Computed properties of Bi4Se3O4 (Amm2)

The starting structure is a calculated one, made by putting other elements into a structure from the Materials Project or the Crystallography Open Database and relaxing it with the learned potential PET-OMat.

How was it computed?
VASP relaxed the cell in r2SCAN, with PBE PAW potentials (O, Se, Bi_d), a 520 eV cutoff, Gaussian smearing of 0.1 eV. That geometry also served for G0W0@HSE06 (VASP).

Computing times, on virtual CPUs of a shared Intel Xeon server
Method | k-points | One run
r2SCAN (VASP) | 4×9×9 | not given
r2SCAN (GPAW) | 4×9×9 | 20 min on 8 CPUs
r2SCAN+rVV10 (VASP) | 4×9×9 | not given
SCAN+rVV10 (VASP) | 4×9×9 | not given
r2SCAN0 (VASP) | 2×5×5 | not given
HSE06 (VASP) | 2×5×5 | not given
G0W0@HSE06 (VASP) | 2×3×3 | not given
evGW0@r2SCAN (VASP) | 2×3×3 | not given
One run is the wall time to compute the 11-atom cell from scratch, at fixed geometry with those k-points, plus any analysis of its bands, orbitals and charges, which differs between methods.

The G0W0@HSE06 gap is rough, as its basis and k-mesh aren't fully converged. Spin-orbit coupling is left out of the properties listed below, though the crystal holds Bi.

What does the calculation predict?
Band gap (eV): r2SCAN gives 0.91, G0W0@HSE06 gives 1.45
Formation energy (eV/atom): r2SCAN gives −0.925
Volume per atom (Å³): r2SCAN gives 19.87
Harmonic-mean electron mass (m_e): r2SCAN gives 0.438

In r2SCAN the gap is indirect; the valence edge is mainly Se p; the conduction edge is mainly Bi p. The self-consistent evGW0@r2SCAN in the program VASP gives a band gap of 1.29 eV. r2SCAN0 typically makes a semiconductor's gap 0.7 eV too wide. The hybrid r2SCAN0 in the program VASP disagrees on the band gap, giving 2.16 eV. LDA in the program GPAW disagrees on the band gap, giving 0.41 eV.

What is known of its stability?
At 0 K, the machine-learned potential SevenNet-l3i5 finds no imaginary vibration in a supercell of 44 atoms.

Where are the atoms?
The crystal is orthorhombic (Amm2). Its primitive cell in POSCAR format:
Bi4Se3O4
1.0
8.3898 0 0
0 1.9635 6.6328
0 -1.9635 6.6328
O Se Bi
4 3 4
Direct
0 0.5839 0.5839
0.5 0.6137 0.6137
0.2404 0.086 0.086
0.7596 0.086 0.086
0 0.2989 0.2989
0.3543 0.3529 0.3529
0.6457 0.3529 0.3529
0 0.0006 0.0006
0.5 0.0174 0.0174
0.2325 0.6893 0.6893
0.7675 0.6893 0.6893